Relaxed structures: CsNa2P

One point defect at a time was put into CsNa2P: P vacancy; Na interstitial; H interstitial. The perfect cell has 32 atoms. Its lattice was held, and the atoms relaxed.

CsNa2P (Pmmn), relaxed in r2SCAN (our DFT code):
{"group": "Pmmn", "origin": 2, "cell": {"a": 4.972, "b": 6.98, "c": 7.368}, "sites": [["Cs", "2a", 0.25, 0.25, 0.9278], ["Na", "4e", 0.25, 0.0378, 0.3974], ["P", "2b", 0.25, 0.75, 0.6836]]}

CsNa2P (Pmmn), relaxed in BEEF-vdW (VASP):
{"group": "Pmmn", "origin": 2, "cell": {"a": 5.025, "b": 7.023, "c": 7.579}, "sites": [["Cs", "2a", 0.25, 0.25, 0.9311], ["Na", "4e", 0.25, 0.0352, 0.3996], ["P", "2b", 0.25, 0.75, 0.6841]]}

A neutral P vacancy in CsNa2P (Pmmn), 32-atom cell, relaxed in r2SCAN (our DFT code):
{"group": "Fmm2", "cell": {"a": 13.96, "b": 19.887, "c": 14.735}, "sites": [["Cs", "8b", 0.25, 0.25, 0.2871], ["Cs", "8c", 0, 0.1299, 0.2151], ["Cs", "8c", 0, 0.132, 0.7052], ["Cs", "8d", 0.2342, 0, 0.2818], ["Na", "8d", 0.1422, 0, 0.0569], ["Na", "8d", 0.1431, 0, 0.5534], ["Na", "16e", 0.1071, 0.1244, 0.4479], ["Na", "16e", 0.1111, 0.1293, 0.9497], ["Na", "16e", 0.1446, 0.2491, 0.5525], ["P", "4a", 0, 0, 0.4094], ["P", "8c", 0, 0.2493, 0.9102], ["P", "16e", 0.2494, 0.1253, 0.5918]]}

A neutral P vacancy in CsNa2P (Pmmn), 32-atom cell, relaxed in PBEsol (our DFT code):
{"group": "Fmm2", "cell": {"a": 13.595, "b": 19.8, "c": 14.751}, "sites": [["Cs", "8b", 0.25, 0.25, 0.2845], ["Cs", "8c", 0, 0.1291, 0.2166], ["Cs", "8c", 0, 0.1307, 0.7091], ["Cs", "8d", 0.236, 0, 0.2797], ["Na", "8d", 0.1394, 0, 0.0574], ["Na", "8d", 0.1403, 0, 0.553], ["Na", "16e", 0.1098, 0.1246, 0.4462], ["Na", "16e", 0.1144, 0.1296, 0.949], ["Na", "16e", 0.1413, 0.2489, 0.5539], ["P", "4a", 0, 0, 0.4027], ["P", "8c", 0, 0.2491, 0.9047], ["P", "16e", 0.2487, 0.1252, 0.5969]]}

A neutral P vacancy in CsNa2P (Pmmn), 32-atom cell, relaxed in BEEF-vdW (VASP):
{"group": "Fmm2", "cell": {"a": 14.045, "b": 20.098, "c": 15.157}, "sites": [["Cs", "8b", 0.25, 0.25, 0.2862], ["Cs", "8c", 0, 0.1291, 0.7074], ["Cs", "8c", 0, 0.1296, 0.2158], ["Cs", "8d", 0.2369, 0, 0.2806], ["Na", "8d", 0.1396, 0, 0.0552], ["Na", "8d", 0.1434, 0, 0.5505], ["Na", "16e", 0.1078, 0.1245, 0.449], ["Na", "16e", 0.1121, 0.1298, 0.9505], ["Na", "16e", 0.1436, 0.2486, 0.5525], ["P", "4a", 0, 0, 0.4083], ["P", "8c", 0, 0.2495, 0.9099], ["P", "16e", 0.2492, 0.1252, 0.5922]]}

A neutral Na interstitial in CsNa2P (Pmmn), 32-atom cell, relaxed in r2SCAN (our DFT code):
{"group": "Fmm2", "cell": {"a": 13.96, "b": 19.887, "c": 14.735}, "sites": [["Cs", "4a", 0, 0, 0.3697], ["Cs", "4a", 0, 0, 0.8248], ["Cs", "8c", 0, 0.2456, 0.8318], ["Cs", "16e", 0.2391, 0.1315, 0.4035], ["Na", "4a", 0, 0, 0.1575], ["Na", "8d", 0.1106, 0, 0.5789], ["Na", "8d", 0.135, 0, 0.0307], ["Na", "16e", 0.1058, 0.2499, 0.5686], ["Na", "16e", 0.1423, 0.1258, 0.1667], ["Na", "16e", 0.1485, 0.1259, 0.6754], ["P", "8b", 0.25, 0.25, 0.2098], ["P", "8c", 0, 0.1201, 0.0253], ["P", "8c", 0, 0.1243, 0.5408], ["P", "8d", 0.2333, 0, 0.21]]}

A neutral Na interstitial in CsNa2P (Pmmn), 32-atom cell, relaxed in PBEsol (our DFT code):
{"group": "Fmm2", "cell": {"a": 13.595, "b": 19.8, "c": 14.751}, "sites": [["Cs", "4a", 0, 0, 0.3705], ["Cs", "4a", 0, 0, 0.828], ["Cs", "8c", 0, 0.2475, 0.8348], ["Cs", "16e", 0.2396, 0.1306, 0.4009], ["Na", "4a", 0, 0, 0.1594], ["Na", "8d", 0.1128, 0, 0.5782], ["Na", "8d", 0.1377, 0, 0.0308], ["Na", "16e", 0.1089, 0.2498, 0.567], ["Na", "16e", 0.1407, 0.1262, 0.1671], ["Na", "16e", 0.1445, 0.1264, 0.6768], ["P", "8b", 0.25, 0.25, 0.2152], ["P", "8c", 0, 0.12, 0.0206], ["P", "8c", 0, 0.1244, 0.535], ["P", "8d", 0.2326, 0, 0.2149]]}

A neutral Na interstitial in CsNa2P (Pmmn), 32-atom cell, relaxed in BEEF-vdW (VASP):
{"group": "Fmm2", "cell": {"a": 14.045, "b": 20.098, "c": 15.157}, "sites": [["Cs", "4a", 0, 0, 0.372], ["Cs", "4a", 0, 0, 0.8272], ["Cs", "8c", 0, 0.2455, 0.8318], ["Cs", "16e", 0.241, 0.1307, 0.4016], ["Na", "4a", 0, 0, 0.1603], ["Na", "8d", 0.1117, 0, 0.5796], ["Na", "8d", 0.1348, 0, 0.0342], ["Na", "16e", 0.1071, 0.2497, 0.0683], ["Na", "16e", 0.1413, 0.1259, 0.1675], ["Na", "16e", 0.1478, 0.1266, 0.6727], ["P", "8b", 0.25, 0.25, 0.2104], ["P", "8c", 0, 0.1201, 0.0261], ["P", "8c", 0, 0.1245, 0.5394], ["P", "8d", 0.2335, 0, 0.2106]]}

A neutral H interstitial in CsNa2P (Pmmn), 32-atom cell, relaxed in r2SCAN (our DFT code):
{"group": "Fmm2", "cell": {"a": 13.96, "b": 19.887, "c": 14.735}, "sites": [["Cs", "8b", 0.25, 0.25, 0.0923], ["Cs", "8c", 0, 0.1261, 0.164], ["Cs", "8c", 0, 0.1341, 0.6692], ["Cs", "8d", 0.2477, 0, 0.0927], ["H", "4a", 0, 0, 0.5658], ["Na", "8d", 0.135, 0, 0.8215], ["Na", "8d", 0.1531, 0, 0.3257], ["Na", "16e", 0.1067, 0.1241, 0.9306], ["Na", "16e", 0.1084, 0.1283, 0.4286], ["Na", "16e", 0.1441, 0.2492, 0.8261], ["P", "4a", 0, 0, 0.4666], ["P", "4a", 0, 0, 0.972], ["P", "8c", 0, 0.2499, 0.4683], ["P", "16e", 0.2496, 0.1249, 0.7868]]}

A neutral H interstitial in CsNa2P (Pmmn), 32-atom cell, relaxed in PBEsol (our DFT code):
{"group": "Fmm2", "cell": {"a": 13.595, "b": 19.8, "c": 14.751}, "sites": [["Cs", "8b", 0.25, 0.25, 0.0948], ["Cs", "8c", 0, 0.1257, 0.1618], ["Cs", "8c", 0, 0.1335, 0.6663], ["Cs", "8d", 0.2474, 0, 0.0947], ["H", "4a", 0, 0, 0.5708], ["Na", "8d", 0.1325, 0, 0.8205], ["Na", "8d", 0.1501, 0, 0.3238], ["Na", "16e", 0.1094, 0.1241, 0.9313], ["Na", "16e", 0.1112, 0.1281, 0.4298], ["Na", "16e", 0.141, 0.2493, 0.825], ["P", "4a", 0, 0, 0.471], ["P", "4a", 0, 0, 0.9762], ["P", "8c", 0, 0.2499, 0.4736], ["P", "16e", 0.2497, 0.1248, 0.7817]]}

A neutral H interstitial in CsNa2P (Pmmn), 32-atom cell, relaxed in BEEF-vdW (VASP):
{"group": "Fmm2", "cell": {"a": 14.045, "b": 20.098, "c": 15.157}, "sites": [["Cs", "8b", 0.25, 0.25, 0.0938], ["Cs", "8c", 0, 0.1256, 0.1634], ["Cs", "8c", 0, 0.1337, 0.6685], ["Cs", "8d", 0.2475, 0, 0.0934], ["H", "4a", 0, 0, 0.5586], ["Na", "8d", 0.1336, 0, 0.8236], ["Na", "8d", 0.1549, 0, 0.3255], ["Na", "16e", 0.1073, 0.1245, 0.9302], ["Na", "16e", 0.1098, 0.1282, 0.428], ["Na", "16e", 0.1432, 0.2495, 0.8275], ["P", "4a", 0, 0, 0.4629], ["P", "4a", 0, 0, 0.973], ["P", "8c", 0, 0.2496, 0.4694], ["P", "16e", 0.249, 0.1249, 0.7868]]}
